Relaxed structures: MoCo2

Films of MoCo2 with (001) faces were cut to different thicknesses. Each has the bulk's composition, and bare surfaces. Indices refer to the conventional cell of the ordered crystal (Cmcm). On the hexagonal axes of the simpler crystal in which Co and Mo aren't told apart, (001) is of the type {0001}. The in-plane lattice was held at the bulk's, and all atoms relaxed.

MoCo2 (Cmcm), relaxed in PBEsol:
{"group": "Cmcm", "cell": {"a": 2.589, "b": 13.213, "c": 4.081}, "sites": [["Co", "4c", 0, 0.2216, 0.25], ["Co", "4c", 0, 0.4432, 0.75], ["Mo", "4c", 0, 0.1112, 0.75]]}

The (001) surface of MoCo2 (Cmcm), 4.1 Å film, spin-polarized, relaxed in PBEsol:
6
Lattice="6.732 -0.0007 0 -0.4976 2.5407 0 0 0 15.0409" pbc="T T F"
Co 5.575 1.092 6.251
Co 3.252 1.956 6.543
Mo 1.272 0.249 6.778
Mo 4.962 2.291 8.263
Co 2.982 0.584 8.498
Co 0.659 1.448 8.79

The (001) surface of MoCo2 (Cmcm), 6.1 Å film, spin-polarized, relaxed in PBEsol:
9
Lattice="6.732 -0.0007 0 -0.4976 2.5407 0 0 0 17.0818" pbc="T T F"
Co 5.708 1.118 6.517
Mo 1.443 0.283 6.569
Co 3.411 1.987 6.553
Co 2.862 0.56 8.541
Co 0.469 1.411 8.541
Mo 4.801 2.259 8.541
Mo 1.443 0.283 10.513
Co 3.411 1.987 10.529
Co 5.708 1.118 10.564

The (001) surface of MoCo2 (Cmcm), 8.2 Å film, spin-polarized, relaxed in PBEsol:
12
Lattice="6.732 -0.0007 0 -0.4976 2.5407 0 0 0 19.1227" pbc="T T F"
Co 5.673 1.111 6.499
Mo 1.409 0.276 6.581
Co 3.381 1.981 6.55
Co 2.856 0.559 8.518
Co 0.467 1.411 8.541
Mo 4.786 2.256 8.513
Mo 1.449 0.284 10.61
Co 5.767 1.129 10.582
Co 3.379 1.981 10.605
Mo 4.826 2.264 12.541
Co 2.853 0.559 12.572
Co 0.561 1.429 12.624

The (001) surface of MoCo2 (Cmcm), 10.2 Å film, spin-polarized, relaxed in PBEsol:
15
Lattice="6.732 -0.0007 0 -0.4976 2.5407 0 0 0 21.1637" pbc="T T F"
Co 5.693 1.115 6.502
Mo 1.429 0.28 6.574
Co 3.405 1.986 6.555
Co 2.872 0.563 8.52
Co 0.481 1.413 8.525
Mo 4.803 2.26 8.534
Mo 1.456 0.285 10.582
Co 5.762 1.128 10.582
Co 3.373 1.98 10.582
Co 2.872 0.563 12.644
Co 0.481 1.413 12.639
Mo 4.803 2.26 12.629
Mo 1.429 0.28 14.59
Co 3.405 1.986 14.608
Co 5.693 1.115 14.662
